Relaxed structures: OsS2

Films of OsS2 with (100) faces were cut to different thicknesses. Each has the bulk's composition, and bare surfaces. The in-plane lattice was held at the bulk's, and all atoms relaxed.

OsS2 (Pnnm), relaxed in r2SCAN (VASP):
{"group": "Pnnm", "cell": {"a": 4.559, "b": 5.659, "c": 3.624}, "sites": [["Os", "2a", 0, 0, 0], ["S", "4g", 0.2049, 0.3787, 0]]}

The (100) surface of OsS2 (Pnnm), 4.5 Å film, relaxed in r2SCAN (VASP):
6
Lattice="5.6589 0 0 0 3.6239 0 0 0 17.1199" pbc="T T F"
S 0.704 1.812 6.609
Os 2.759 1.812 7.581
S 5.025 1.812 8.309
S 2.196 0 8.811
Os 5.588 0 9.539
S 3.534 0 10.511

The (100) surface of OsS2 (Pnnm), 4.5 Å film, relaxed in PBEsol (Quantum ESPRESSO):
6
Lattice="5.6178 0 0 0 3.6084 0 0 0 17.1199" pbc="T T F"
S 0.719 1.804 6.606
Os 2.737 1.804 7.59
S 4.971 1.804 8.315
S 2.162 0 8.805
Os 5.546 0 9.53
S 3.528 0 10.514

The (100) surface of OsS2 (Pnnm), 9.0 Å film, relaxed in r2SCAN (VASP):
12
Lattice="5.6589 0 0 0 3.6239 0 0 0 21.6308" pbc="T T F"
S 0.641 1.812 6.537
Os 2.715 1.812 7.516
S 4.983 1.812 8.227
S 2.168 0 8.682
Os 0.039 0 9.71
S 3.6 0 10.662
S 0.77 1.812 10.969
Os 2.869 1.812 11.921
S 4.997 1.812 12.949
S 2.154 0 13.404
Os 5.545 0 14.115
S 3.471 0 15.094

The (100) surface of OsS2 (Pnnm), 9.0 Å film, relaxed in PBEsol (Quantum ESPRESSO):
12
Lattice="5.6178 0 0 0 3.6084 0 0 0 21.6308" pbc="T T F"
S 0.672 1.804 6.571
Os 2.705 1.804 7.56
S 4.94 1.804 8.28
S 2.145 0 8.71
Os 0.025 0 9.719
S 3.558 0 10.664
S 0.749 1.804 10.967
Os 2.834 1.804 11.911
S 4.954 1.804 12.921
S 2.131 0 13.351
Os 5.514 0 14.071
S 3.481 0 15.06

The (100) surface of OsS2 (Pnnm), 13.5 Å film, relaxed in r2SCAN (VASP):
18
Lattice="5.6589 0 0 0 3.6239 0 0 0 26.1417" pbc="T T F"
S 0.633 1.812 6.513
Os 2.707 1.812 7.501
S 4.976 1.812 8.199
S 2.154 0 8.666
Os 0.028 0 9.674
S 3.576 0 10.602
S 0.72 1.812 10.966
Os 2.852 1.812 11.92
S 4.99 1.812 12.879
S 2.16 0 13.263
Os 0.022 0 14.222
S 3.549 0 15.176
S 0.747 1.812 15.54
Os 2.857 1.812 16.468
S 4.983 1.812 17.475
S 2.147 0 17.942
Os 5.537 0 18.641
S 3.463 0 19.629

The (100) surface of OsS2 (Pnnm), 13.5 Å film, relaxed in PBEsol (Quantum ESPRESSO):
18
Lattice="5.6178 0 0 0 3.6084 0 0 0 26.1417" pbc="T T F"
S 0.67 1.804 6.578
Os 2.701 1.804 7.575
S 4.935 1.804 8.282
S 2.133 0 8.717
Os 0.02 0 9.715
S 3.541 0 10.638
S 0.708 1.804 10.988
Os 2.821 1.804 11.935
S 4.942 1.804 12.887
S 2.134 0 13.255
Os 0.012 0 14.207
S 3.517 0 15.153
S 0.732 1.804 15.504
Os 2.829 1.804 16.427
S 4.942 1.804 17.425
S 2.126 0 17.86
Os 5.51 0 18.567
S 3.479 0 19.563

The (100) surface of OsS2 (Pnnm), 18.0 Å film, relaxed in r2SCAN (VASP):
24
Lattice="5.6589 0 0 0 3.6239 0 0 0 30.6526" pbc="T T F"
S 0.629 1.812 6.495
Os 2.702 1.812 7.483
S 4.971 1.812 8.182
S 2.147 0 8.648
Os 0.022 0 9.653
S 3.569 0 10.581
S 0.714 1.812 10.945
Os 2.848 1.812 11.899
S 4.99 1.812 12.848
S 2.154 0 13.246
Os 0.015 0 14.189
S 3.533 0 15.121
S 0.704 1.812 15.532
Os 2.845 1.812 16.464
S 4.983 1.812 17.407
S 2.161 0 17.805
Os 0.018 0 18.754
S 3.543 0 19.707
S 0.74 1.812 20.072
Os 2.852 1.812 21
S 4.977 1.812 22.005
S 2.141 0 22.471
Os 5.531 0 23.169
S 3.458 0 24.158

The (100) surface of OsS2 (Pnnm), 18.0 Å film, relaxed in PBEsol (Quantum ESPRESSO):
24
Lattice="5.6178 0 0 0 3.6084 0 0 0 30.6526" pbc="T T F"
S 0.666 1.804 6.578
Os 2.697 1.804 7.575
S 4.931 1.804 8.281
S 2.129 0 8.717
Os 0.018 0 9.714
S 3.536 0 10.638
S 0.705 1.804 10.988
Os 2.819 1.804 11.937
S 4.944 1.804 12.883
S 2.129 0 13.259
Os 0.01 0 14.201
S 3.506 0 15.133
S 0.697 1.804 15.52
Os 2.819 1.804 16.451
S 4.938 1.804 17.393
S 2.135 0 17.77
Os 0.01 0 18.716
S 3.514 0 19.665
S 0.727 1.804 20.014
Os 2.827 1.804 20.938
S 4.938 1.804 21.936
S 2.122 0 22.371
Os 5.506 0 23.078
S 3.475 0 24.074
